Relaxed structures: Mn2As

The outermost plane of Mn on both faces of a (110) film of Mn2As was replaced by Co or Cu. The film has 12 atoms in its cell. They relaxed, at the in-plane lattice that an earlier step gave it.

A (110) film of Mn2As, about 8 Å thick, spin-polarized, relaxed in PBEsol (doubtful):
12
Lattice="5.4606 0 0 0 3.8613 0 0 0 18.7943" pbc="T T F"
As 0.093 1.931 6.352
Mn 4.087 0 6.528
Mn 2.751 1.931 6.569
As 2.696 0 8.437
Mn 5.414 0 8.375
Mn 1.34 1.931 8.426
Mn 4.07 0 10.368
Mn 2.684 1.931 10.42
As 5.426 1.931 10.358
Mn 0.02 0 12.225
Mn 1.357 1.931 12.266
As 2.824 0 12.442

A (110) film of Mn2As, about 8 Å thick, with Co for the outermost Mn, spin-polarized, relaxed in PBEsol (doubtful):
12
Lattice="5.4606 0 0 0 3.8613 0 0 0 19.0878" pbc="T T F"
As 5.383 1.931 6.642
Co 4.075 0 6.769
Co 2.833 1.931 6.836
Mn 1.357 1.931 8.52
Mn 0.005 0 8.579
As 2.73 0 8.61
As 0 1.931 10.478
Mn 2.735 1.931 10.509
Mn 4.087 0 10.568
Co 0.102 0 12.252
Co 1.345 1.931 12.319
As 2.652 0 12.446

A (110) film of Mn2As, about 8 Å thick, with Cu for the outermost Mn, spin-polarized, relaxed in PBEsol (doubtful):
12
Lattice="5.4606 0 0 0 3.8613 0 0 0 19.0878" pbc="T T F"
Cu 4.257 0 6.077
As 0.085 1.931 6.335
Cu 3.353 1.931 7.357
Mn 5.113 0 8.365
Mn 1.085 1.931 8.523
As 2.489 0 8.596
As 5.22 1.931 10.492
Mn 3.816 0 10.565
Mn 2.383 1.931 10.723
Cu 0.622 0 11.731
As 2.815 0 12.753
Cu 1.526 1.931 13.011

A (110) film of Mn2As, about 8 Å thick, with Cu for the outermost Mn, spin-polarized, relaxed in r2SCAN (doubtful):
12
Lattice="5.4606 0 0 0 3.8613 0 0 0 19.0878" pbc="T T F"
Cu 4.389 0 5.787
As 0.139 1.931 6.225
Cu 3.326 1.931 7.086
Mn 4.884 0 8.229
Mn 1.182 1.931 8.343
As 2.461 0 8.83
As 5.191 1.931 10.258
Mn 3.913 0 10.745
Mn 2.154 1.931 10.859
Cu 0.595 0 12.002
As 2.87 0 12.863
Cu 1.659 1.931 13.301
